Relaxed structures: Nb4AsP3

One point defect at a time was put into Nb4AsP3: P vacancy (site 2 of 3); Nb vacancy (site 2 of 4). The perfect cell has 24 atoms. Its lattice was held, and the atoms relaxed.

A neutral P vacancy (site 2 of 3) in Nb4AsP3 (Cm), 24-atom cell, relaxed in PBE (Quantum ESPRESSO):
23
Lattice="1.9015 -3.363 -6.5209 -5.9935 5.0445 0.019 5.9935 5.0445 -0.019" pbc="T T T"
Nb -1.344 -0.007 -5.732
Nb 4.633 1.7 -5.737
Nb -1.353 3.349 -5.712
Nb 1.472 -1.681 -4.952
Nb 1.468 1.683 -4.946
Nb 1.483 5.042 -4.942
P 3.311 0.002 -4.389
P -2.692 1.684 -4.334
P 3.288 3.357 -4.31
As 0.051 0.005 -3.518
As 0.087 3.364 -3.484
As 0.051 6.721 -3.529
Nb 3.673 1.654 -2.462
Nb 3.669 5.062 -2.459
Nb -2.322 3.369 -2.421
Nb 0.47 1.661 -1.554
Nb 0.484 8.407 -1.561
Nb 0.464 5.068 -1.547
P -3.68 5.069 -1.067
P 2.313 6.705 -1.09
P -0.895 3.362 -0.29
P 5.028 5.028 -0.301
P -0.963 6.745 -0.281

A neutral Nb vacancy (site 2 of 4) in Nb4AsP3 (Cm), 24-atom cell, relaxed in PBE (Quantum ESPRESSO):
23
Lattice="1.9015 -3.363 -6.5209 -5.9935 5.0445 0.019 5.9935 5.0445 -0.019" pbc="T T T"
Nb -1.349 -0.004 -5.744
Nb 4.65 1.676 -5.736
Nb -1.347 3.372 -5.73
Nb 1.53 5.072 -4.989
Nb 1.468 -1.69 -4.929
Nb 1.454 1.666 -4.943
P 3.255 -0.005 -4.368
P 3.294 3.331 -4.376
P -2.665 1.712 -4.336
As -0.051 -0.002 -3.517
As 0.074 3.391 -3.504
As 0.064 6.702 -3.496
Nb 3.652 1.662 -2.453
Nb -2.334 3.384 -2.423
Nb 0.489 1.683 -1.56
Nb 0.509 5.038 -1.504
Nb 0.479 8.408 -1.541
P 2.363 3.354 -1.091
P -3.701 5.051 -1.07
P 2.349 6.734 -1.102
P -0.93 3.346 -0.285
P 5.021 5.059 -0.272
P -0.937 6.725 -0.29
